Relaxed structures: ZrRhCuSi2

In ZrRhCuSi2, one Cu atom in 5 was replaced by Zn, Ag or Au. All runs used one cell of 25 atoms, in which the atoms and the lattice relaxed.

ZrRhCuSi2 (I-4m2), relaxed in SOGGA11 (VASP):
{"group": "I-4m2", "cell": {"a": 3.856, "c": 10.317}, "sites": [["Cu", "2c", 0, 0.5, 0.25], ["Rh", "2d", 0, 0.5, 0.75], ["Si", "4e", 0, 0, 0.3875], ["Zr", "2a", 0, 0, 0]]}

ZrRhCuSi2 (I-4m2), relaxed in r2SCAN+D3(BJ)-ATM+SOC (our DFT code):
{"group": "I-4m2", "cell": {"a": 3.76, "c": 10.316}, "sites": [["Cu", "2c", 0, 0.5, 0.25], ["Rh", "2d", 0, 0.5, 0.75], ["Si", "4e", 0, 0, 0.3888], ["Zr", "2a", 0, 0, 0]]}

ZrRhCuSi2 (I-4m2), relaxed in HSE06 (our DFT code):
{"group": "I-4m2", "cell": {"a": 3.761, "c": 10.361}, "sites": [["Cu", "2c", 0, 0.5, 0.25], ["Rh", "2d", 0, 0.5, 0.75], ["Si", "4e", 0, 0, 0.389], ["Zr", "2a", 0, 0, 0]]}

ZrRhCuSi2 (I-4m2), relaxed in HSEsol (our DFT code):
{"group": "I-4m2", "cell": {"a": 3.731, "c": 10.312}, "sites": [["Cu", "2c", 0, 0.5, 0.25], ["Rh", "2d", 0, 0.5, 0.75], ["Si", "4e", 0, 0, 0.389], ["Zr", "2a", 0, 0, 0]]}

Zn substituting for Cu in ZrRhCuSi2 (I-4m2), 1 in 5, relaxed in r2SCAN (our DFT code):
{"group": "I-4", "cell": {"a": 8.436, "c": 10.395}, "sites": [["Cu", "8g", 0.0998, 0.1996, 0.7512], ["Rh", "2d", 0, 0.5, 0.75], ["Rh", "8g", 0.0985, 0.2025, 0.2496], ["Si", "4e", 0, 0, 0.1113], ["Si", "8g", 0.1006, 0.7011, 0.6138], ["Si", "8g", 0.1028, 0.7051, 0.3924], ["Zn", "2c", 0, 0.5, 0.25], ["Zr", "2b", 0, 0, 0.5], ["Zr", "8g", 0.0988, 0.6988, 0.9985]]}

Zn substituting for Cu in ZrRhCuSi2 (I-4m2), 1 in 5, relaxed in PBEsol (our DFT code):
{"group": "I-4", "cell": {"a": 8.382, "c": 10.378}, "sites": [["Cu", "8g", 0.0998, 0.1997, 0.7515], ["Rh", "2d", 0, 0.5, 0.75], ["Rh", "8g", 0.0985, 0.2022, 0.2496], ["Si", "4e", 0, 0, 0.1109], ["Si", "8g", 0.1004, 0.7012, 0.6134], ["Si", "8g", 0.1029, 0.7054, 0.3926], ["Zn", "2c", 0, 0.5, 0.25], ["Zr", "2b", 0, 0, 0.5], ["Zr", "8g", 0.0989, 0.6988, 0.9986]]}

Zn substituting for Cu in ZrRhCuSi2 (I-4m2), 1 in 5, relaxed in SOGGA11 (VASP):
{"group": "I-4", "cell": {"a": 8.601, "c": 10.413}, "sites": [["Cu", "8g", 0.0999, 0.1994, 0.7515], ["Rh", "2d", 0, 0.5, 0.75], ["Rh", "8g", 0.0987, 0.2025, 0.2495], ["Si", "4e", 0, 0, 0.1119], ["Si", "8g", 0.1004, 0.7012, 0.6147], ["Si", "8g", 0.1024, 0.7048, 0.392], ["Zn", "2c", 0, 0.5, 0.25], ["Zr", "2b", 0, 0, 0.5], ["Zr", "8g", 0.0993, 0.6988, 0.9979]]}

Zn substituting for Cu in ZrRhCuSi2 (I-4m2), 1 in 5, relaxed in r2SCAN+D3(BJ)-ATM+SOC (our DFT code):
{"group": "I-4", "cell": {"a": 8.405, "c": 10.376}, "sites": [["Cu", "8g", 0.0998, 0.1997, 0.7513], ["Rh", "2d", 0, 0.5, 0.75], ["Rh", "8g", 0.0985, 0.2024, 0.2496], ["Si", "4e", 0, 0, 0.111], ["Si", "8g", 0.1005, 0.7011, 0.6135], ["Si", "8g", 0.1028, 0.7051, 0.3926], ["Zn", "2c", 0, 0.5, 0.25], ["Zr", "2b", 0, 0, 0.5], ["Zr", "8g", 0.0988, 0.6988, 0.9986]]}

Zn substituting for Cu in ZrRhCuSi2 (I-4m2), 1 in 5, relaxed in HSE06 (our DFT code):
{"group": "I-4", "cell": {"a": 8.417, "c": 10.404}, "sites": [["Cu", "8g", 0.0996, 0.1995, 0.7512], ["Rh", "2d", 0, 0.5, 0.75], ["Rh", "8g", 0.0986, 0.2028, 0.2496], ["Si", "4e", 0, 0, 0.1109], ["Si", "8g", 0.1006, 0.701, 0.6136], ["Si", "8g", 0.1027, 0.7054, 0.393], ["Zn", "2c", 0, 0.5, 0.25], ["Zr", "2b", 0, 0, 0.5], ["Zr", "8g", 0.0988, 0.6988, 0.9986]]}

Ag substituting for Cu in ZrRhCuSi2 (I-4m2), 1 in 5, relaxed in r2SCAN (our DFT code):
{"group": "I-4", "cell": {"a": 8.494, "c": 10.369}, "sites": [["Ag", "2c", 0, 0.5, 0.25], ["Cu", "8g", 0.0994, 0.2009, 0.7541], ["Rh", "2d", 0, 0.5, 0.75], ["Rh", "8g", 0.1016, 0.1961, 0.2497], ["Si", "4e", 0, 0, 0.1109], ["Si", "8g", 0.0985, 0.6999, 0.612], ["Si", "8g", 0.1047, 0.7098, 0.3902], ["Zr", "2b", 0, 0, 0.5], ["Zr", "8g", 0.0996, 0.7001, 0.9998]]}

Ag substituting for Cu in ZrRhCuSi2 (I-4m2), 1 in 5, relaxed in PBEsol (our DFT code):
{"group": "I-4", "cell": {"a": 8.432, "c": 10.362}, "sites": [["Ag", "2c", 0, 0.5, 0.25], ["Cu", "8g", 0.0994, 0.2011, 0.7548], ["Rh", "2d", 0, 0.5, 0.75], ["Rh", "8g", 0.1016, 0.1959, 0.2499], ["Si", "4e", 0, 0, 0.1103], ["Si", "8g", 0.0978, 0.7, 0.6113], ["Si", "8g", 0.105, 0.7101, 0.3901], ["Zr", "2b", 0, 0, 0.5], ["Zr", "8g", 0.0994, 0.6998, 0.0003]]}

Ag substituting for Cu in ZrRhCuSi2 (I-4m2), 1 in 5, relaxed in SOGGA11 (VASP):
{"group": "I-4", "cell": {"a": 8.675, "c": 10.342}, "sites": [["Ag", "2c", 0, 0.5, 0.25], ["Cu", "8g", 0.099, 0.2006, 0.7535], ["Rh", "2d", 0, 0.5, 0.75], ["Rh", "8g", 0.1016, 0.197, 0.2496], ["Si", "4e", 0, 0, 0.1121], ["Si", "8g", 0.0988, 0.6999, 0.6133], ["Si", "8g", 0.1036, 0.7084, 0.3893], ["Zr", "2b", 0, 0, 0.5], ["Zr", "8g", 0.1009, 0.701, 0.9987]]}

Ag substituting for Cu in ZrRhCuSi2 (I-4m2), 1 in 5, relaxed in r2SCAN+D3(BJ)-ATM+SOC (our DFT code):
{"group": "I-4", "cell": {"a": 8.461, "c": 10.354}, "sites": [["Ag", "2c", 0, 0.5, 0.25], ["Cu", "8g", 0.0995, 0.201, 0.7542], ["Rh", "2d", 0, 0.5, 0.75], ["Rh", "8g", 0.1016, 0.1959, 0.2498], ["Si", "4e", 0, 0, 0.1106], ["Si", "8g", 0.0984, 0.6999, 0.6117], ["Si", "8g", 0.1048, 0.7098, 0.3904], ["Zr", "2b", 0, 0, 0.5], ["Zr", "8g", 0.0995, 0.7, 0]]}

Ag substituting for Cu in ZrRhCuSi2 (I-4m2), 1 in 5, relaxed in HSE06 (our DFT code):
{"group": "I-4", "cell": {"a": 8.466, "c": 10.391}, "sites": [["Ag", "2c", 0, 0.5, 0.25], ["Cu", "8g", 0.0994, 0.2008, 0.7542], ["Rh", "2d", 0, 0.5, 0.75], ["Rh", "8g", 0.1018, 0.1961, 0.2497], ["Si", "4e", 0, 0, 0.1104], ["Si", "8g", 0.0983, 0.6998, 0.6114], ["Si", "8g", 0.1045, 0.7095, 0.3905], ["Zr", "2b", 0, 0, 0.5], ["Zr", "8g", 0.0997, 0.7001, 0]]}

Au substituting for Cu in ZrRhCuSi2 (I-4m2), 1 in 5, relaxed in r2SCAN (our DFT code):
{"group": "I-4", "cell": {"a": 8.518, "c": 10.324}, "sites": [["Au", "2c", 0, 0.5, 0.25], ["Cu", "8g", 0.0975, 0.2007, 0.7541], ["Rh", "2d", 0, 0.5, 0.75], ["Rh", "8g", 0.1026, 0.1965, 0.2498], ["Si", "4e", 0, 0, 0.1113], ["Si", "8g", 0.0985, 0.6987, 0.6118], ["Si", "8g", 0.105, 0.7114, 0.3892], ["Zr", "2b", 0, 0, 0.5], ["Zr", "8g", 0.0997, 0.7011, 0.0016]]}

Au substituting for Cu in ZrRhCuSi2 (I-4m2), 1 in 5, relaxed in PBEsol (our DFT code):
{"group": "I-4", "cell": {"a": 8.456, "c": 10.322}, "sites": [["Au", "2c", 0, 0.5, 0.25], ["Cu", "8g", 0.0977, 0.201, 0.7551], ["Rh", "2d", 0, 0.5, 0.75], ["Rh", "8g", 0.1025, 0.1963, 0.2499], ["Si", "4e", 0, 0, 0.1107], ["Si", "8g", 0.0978, 0.6989, 0.6112], ["Si", "8g", 0.1055, 0.712, 0.3893], ["Zr", "2b", 0, 0, 0.5], ["Zr", "8g", 0.0994, 0.7004, 0.002]]}

Au substituting for Cu in ZrRhCuSi2 (I-4m2), 1 in 5, relaxed in SOGGA11 (VASP):
{"group": "I-4", "cell": {"a": 8.691, "c": 10.296}, "sites": [["Au", "2c", 0, 0.5, 0.25], ["Cu", "8g", 0.0969, 0.2005, 0.7527], ["Rh", "2d", 0, 0.5, 0.75], ["Rh", "8g", 0.1019, 0.1982, 0.25], ["Si", "4e", 0, 0, 0.1126], ["Si", "8g", 0.0994, 0.6983, 0.6131], ["Si", "8g", 0.1039, 0.7092, 0.3882], ["Zr", "2b", 0, 0, 0.5], ["Zr", "8g", 0.1004, 0.7022, 0.0016]]}

Au substituting for Cu in ZrRhCuSi2 (I-4m2), 1 in 5, relaxed in r2SCAN+D3(BJ)-ATM+SOC (our DFT code):
{"group": "I-4", "cell": {"a": 8.485, "c": 10.305}, "sites": [["Au", "2c", 0, 0.5, 0.25], ["Cu", "8g", 0.0975, 0.2008, 0.7541], ["Rh", "2d", 0, 0.5, 0.75], ["Rh", "8g", 0.1026, 0.1965, 0.2499], ["Si", "4e", 0, 0, 0.1111], ["Si", "8g", 0.0984, 0.6986, 0.6115], ["Si", "8g", 0.105, 0.7113, 0.3893], ["Zr", "2b", 0, 0, 0.5], ["Zr", "8g", 0.0996, 0.7011, 0.0019]]}

Au substituting for Cu in ZrRhCuSi2 (I-4m2), 1 in 5, relaxed in HSE06 (our DFT code):
{"group": "I-4", "cell": {"a": 8.492, "c": 10.335}, "sites": [["Au", "2c", 0, 0.5, 0.25], ["Cu", "8g", 0.0969, 0.2003, 0.7541], ["Rh", "2d", 0, 0.5, 0.75], ["Rh", "8g", 0.1029, 0.1974, 0.2497], ["Si", "4e", 0, 0, 0.111], ["Si", "8g", 0.0986, 0.6985, 0.6114], ["Si", "8g", 0.1047, 0.7114, 0.3894], ["Zr", "2b", 0, 0, 0.5], ["Zr", "8g", 0.0997, 0.7012, 0.0022]]}

Au substituting for Cu in ZrRhCuSi2 (I-4m2), 1 in 5, relaxed in HSEsol (our DFT code):
{"group": "I-4", "cell": {"a": 8.425, "c": 10.284}, "sites": [["Au", "2c", 0, 0.5, 0.25], ["Cu", "8g", 0.0968, 0.2003, 0.7544], ["Rh", "2d", 0, 0.5, 0.75], ["Rh", "8g", 0.103, 0.1974, 0.2495], ["Si", "4e", 0, 0, 0.111], ["Si", "8g", 0.0984, 0.6985, 0.6115], ["Si", "8g", 0.1048, 0.7119, 0.3894], ["Zr", "2b", 0, 0, 0.5], ["Zr", "8g", 0.0995, 0.7007, 0.0025]]}
